Computed properties of Ba2Ni2Al (Immm)

This crystal was modelled from Ca2Ni2Al (Immm) by replacing Ca by Ba.

How was it computed?
We optimised the atoms and lattice with plane-wave r2SCAN in VASP, keeping the symmetry. We then ran LDA (GPAW) on the result. For comparison we relaxed it with PBEsol (VASP) and the machine-learned potential MACE-MPA-0.

Computing times, on virtual CPUs of a shared Intel Xeon server
Method | k-points | One run
r2SCAN (VASP) | 11×11×11 | not given
r2SCAN (GPAW) | 11×11×11 | 12 min on 8 CPUs
PBEsol (VASP) | 11×11×11 | not given
LDA (GPAW) | 11×11×11 | 7.4 min on 4 CPUs
MACE-MPA-0 | n/a | under 1 s on 1 CPU
PBEsol+DMFT (w2dynamics) | 10×10×10 | not given
One run is the wall time to compute the 5-atom cell from scratch, at fixed geometry with those k-points, plus any analysis of its bands, orbitals and charges, which differs between methods. DMFT's k-points and times are for primitive cells, which can have fewer atoms, and one run covers its bands and all the iterations of its loop.

The properties listed below are for a state with no moment on Ni. The density of states is a broadened average over interpolated bands, and can be 20% or more from the value at the Fermi level itself.

Where are the atoms?
The crystal is orthorhombic (Immm). Its primitive cell in JSON:
{"lattice_angstrom": [[-2.1165, 3.1582, 4.9471], [2.1165, -3.1582, 4.9471], [2.1165, 3.1582, -4.9471]], "species": ["Al", "Ba", "Ba", "Ni", "Ni"], "fractional": [[0.0, 0.5, 0.5], [0.3175, 0.3175, 0.0], [0.6825, 0.6825, 0.0], [0.1851, 0.0, 0.1851], [0.8149, 0.0, 0.8149]]}

What is known of its stability?
At 0 K, MACE-MPA-0 finds a vibration that is very soft or unstable.

What does the calculation predict?
Property | r2SCAN | PBEsol | MACE-MPA-0 | LDA
Formation energy (eV/atom) | −0.102 | −0.106 | −0.114 | n/a
Volume per atom (Å³) | 26.45 | 24.81 | 27.06 | n/a
Bulk modulus (GPa) | n/a | n/a | 26 | n/a
Density of states at E_F (states/eV per atom) | 0.74 | 0.81 | n/a | 0.83

It has no band gap in r2SCAN, and the states at the Fermi level are mainly Ni d. RPA@r2SCAN in the program VASP has no result, as it didn't converge within the allowed steps. Dynamical mean-field theory (PBEsol+DMFT in w2dynamics; U = 8.5 eV and J = 0.93 eV on Ni d) describes the paramagnet at 600 K. Such results depend on U and J. The paramagnet is a Fermi liquid. It has a mass enhancement of 1.2 and no large unscreened d moment.